Relaxed structures: MnFe2Si

In MnFe2Si, one Fe atom in 16 was replaced by Li or As. All runs used one cell of 32 atoms, in which the atoms and the lattice relaxed.

Li substituting for Fe in MnFe2Si (Fm-3m), 1 in 16, spin-polarized, relaxed in r2SCAN (doubtful):
{"group": "F-43m", "cell": {"a": 11.199}, "sites": [["Fe", "4b", 0, 0, 0.5], ["Fe", "4c", 0.25, 0.25, 0.25], ["Fe", "4d", 0.25, 0.25, 0.75], ["Fe", "24f", 0, 0, 0.2526], ["Fe", "24g", 0.001, 0.25, 0.25], ["Li", "4a", 0, 0, 0], ["Mn", "16e", 0.1223, 0.1223, 0.1223], ["Mn", "16e", 0.1255, 0.1255, 0.6255], ["Si", "16e", 0.1259, 0.1259, 0.3741], ["Si", "16e", 0.129, 0.129, 0.871]]}

Li substituting for Fe in MnFe2Si (Fm-3m), 1 in 16, spin-polarized, relaxed in PBEsol:
{"group": "F-43m", "cell": {"a": 11.043}, "sites": [["Fe", "4b", 0, 0, 0.5], ["Fe", "4c", 0.25, 0.25, 0.25], ["Fe", "4d", 0.25, 0.25, 0.75], ["Fe", "24f", 0, 0, 0.2526], ["Fe", "24g", 0.0006, 0.25, 0.25], ["Li", "4a", 0, 0, 0], ["Mn", "16e", 0.1227, 0.1227, 0.1227], ["Mn", "16e", 0.1253, 0.1253, 0.6253], ["Si", "16e", 0.1256, 0.1256, 0.3744], ["Si", "16e", 0.1257, 0.1257, 0.8743]]}

As substituting for Fe in MnFe2Si (Fm-3m), 1 in 16, spin-polarized, relaxed in r2SCAN (doubtful):
{"group": "F-43m", "cell": {"a": 11.2}, "sites": [["As", "4a", 0, 0, 0], ["Fe", "4b", 0, 0, 0.5], ["Fe", "4c", 0.25, 0.25, 0.25], ["Fe", "4d", 0.25, 0.25, 0.75], ["Fe", "24f", 0, 0, 0.2456], ["Fe", "24g", 0.0017, 0.25, 0.25], ["Mn", "16e", 0.1235, 0.1235, 0.6235], ["Mn", "16e", 0.125, 0.125, 0.125], ["Si", "16e", 0.1228, 0.1228, 0.3772], ["Si", "16e", 0.1338, 0.1338, 0.8662]]}

As substituting for Fe in MnFe2Si (Fm-3m), 1 in 16, spin-polarized, relaxed in PBEsol:
{"group": "F-43m", "cell": {"a": 11.12}, "sites": [["As", "4a", 0, 0, 0], ["Fe", "4b", 0, 0, 0.5], ["Fe", "4c", 0.25, 0.25, 0.25], ["Fe", "4d", 0.25, 0.25, 0.75], ["Fe", "24f", 0, 0, 0.2482], ["Fe", "24g", 0.0013, 0.25, 0.25], ["Mn", "16e", 0.1234, 0.1234, 0.6234], ["Mn", "16e", 0.1245, 0.1245, 0.1245], ["Si", "16e", 0.125, 0.125, 0.375], ["Si", "16e", 0.1336, 0.1336, 0.8664]]}
